Computed properties of Hf3Zr2S5Se5 (Cm)

The starting structure is that of HfSe2 (P-3m1), with 1/2 of the Se replaced by S and 2/5 of the Hf replaced by Zr in one ordered arrangement.

Method
VASP relaxed the cell in r2SCAN+D3(BJ), with PBE PAW potentials (S, Se, Zr_sv, Hf_pv), a 450 eV cutoff, Gaussian smearing of 0.02 eV. That geometry also served for the hybrid HSE06+D3(BJ) (VASP).

Computing times, on virtual CPUs of a shared Intel Xeon server
Method | k-points | One run
r2SCAN+D3(BJ) (VASP) | 7×7×2 | 3 min on 8 CPUs
r2SCAN+rVV10 (VASP) | 7×7×2 | 8.6 min on 4 CPUs
TASK (VASP) | 7×7×2 | 5.9 min on 4 CPUs
sX-LDA (VASP) | 4×4×1 | 23 min on 12 CPUs
HSE06+D3(BJ) (VASP) | 4×4×1 | 14 min on 12 CPUs
One run is the wall time to compute the 15-atom cell from scratch, at fixed geometry with those k-points, plus any analysis of its bands, orbitals and charges, which differs between methods. Semilocal runs correct the energies, forces and stresses of sX-LDA (VASP) and HSE06+D3(BJ) (VASP) for a coarse k-mesh, and a single run's time leaves them out.

The formation energy's elemental references include the S8 molecule. The HSE06+D3(BJ) k-mesh is coarse, which can put its gap about 0.05 eV off.

Structure
The crystal is monoclinic (Cm). Its primitive cell in fractional coordinates:
a, b, c = 3.7, 7.098, 14.155 Å; α, β, γ = 92.54°, 90°, 105.11°
S 0.1612 0.3223 0.9138
S 0.4409 0.8818 0.8857
S 0.7601 0.5202 0.7189
S 0.6419 0.2838 0.4885
S 0.5611 0.1221 0.1092
Se 0.8292 0.6585 0.0764
Se 0.0286 0.0572 0.6841
Se 0.3725 0.7451 0.519
Se 0.9706 0.9411 0.3192
Se 0.2292 0.4583 0.2823
Zr 0.2017 0.4034 0.6034
Zr 0.4021 0.8043 0.1974
Hf 0.0012 0.0024 0.9971
Hf 0.6015 0.2031 0.8034
Hf 0.7982 0.5963 0.4016

Properties
Method | Band gap (eV) | Formation energy (eV/atom) | Volume per atom (Å³) | Harmonic-mean hole mass (m_e)
r2SCAN+D3(BJ) | 0.89 | −1.725 | 23.90 | 0.31
HSE06+D3(BJ) | 1.31 | n/a | n/a | 0.30

In r2SCAN+D3(BJ) the gap is indirect; the valence edge is mainly Se p; the conduction edge is mainly Zr d and Hf d. The machine-learned potential PET-OMAD-S+D3(BJ) disagrees on the volume per atom, giving 21.50 Å³. Rev-vdW-DF2 in the program VASP disagrees on the band gap, giving 0.45 eV.

Stability
At 0 K, the machine-learned potential PET-OMAD-S+D3(BJ) finds no imaginary vibration in a supercell of 60 atoms.